Relaxed structures: TaMo

The outermost plane of Ta on both faces of a (010) film of TaMo was replaced by Ti, Nb or W. The film has 8 atoms in its cell. They relaxed, at the in-plane lattice that an earlier step gave it.

A (010) film of TaMo, about 9 Å thick ({110} on the underlying cubic axes), relaxed in PBE (Quantum ESPRESSO):
8
Lattice="3.2374 0 0 0 4.4806 0 0 0 19.9899" pbc="T T F"
Ta 1.619 0 6.503
Mo 0 2.24 6.659
Ta 0 0 8.818
Mo 1.619 2.24 8.83
Ta 1.619 0 11.172
Mo 0 2.24 11.16
Mo 1.619 2.24 13.331
Ta 0 0 13.487

A (010) film of TaMo, about 9 Å thick ({110} on the underlying cubic axes), with Ti for the outermost Ta, relaxed in PBE (Quantum ESPRESSO):
8
Lattice="3.2374 0 0 0 4.4806 0 0 0 19.9959" pbc="T T F"
Ti 1.619 0 6.574
Mo 0 2.24 6.718
Ta 0 0 8.822
Mo 1.619 2.24 8.83
Ta 1.619 0 11.174
Mo 0 2.24 11.166
Mo 1.619 2.24 13.278
Ti 0 0 13.422

A (010) film of TaMo, about 9 Å thick ({110} on the underlying cubic axes), with Nb for the outermost Ta, relaxed in PBE (Quantum ESPRESSO):
8
Lattice="3.2374 0 0 0 4.4806 0 0 0 19.9959" pbc="T T F"
Nb 1.619 0 6.494
Mo 0 2.24 6.683
Ta 0 0 8.817
Mo 1.619 2.24 8.84
Ta 1.619 0 11.179
Mo 0 2.24 11.156
Mo 1.619 2.24 13.313
Nb 0 0 13.501

A (010) film of TaMo, about 9 Å thick ({110} on the underlying cubic axes), with W for the outermost Ta, relaxed in PBE (Quantum ESPRESSO):
8
Lattice="3.2374 0 0 0 4.4806 0 0 0 19.9959" pbc="T T F"
W 1.619 0 6.609
Mo 0 2.24 6.676
Ta 0 0 8.817
Mo 1.619 2.24 8.841
Ta 1.619 0 11.179
Mo 0 2.24 11.155
Mo 1.619 2.24 13.32
W 0 0 13.387
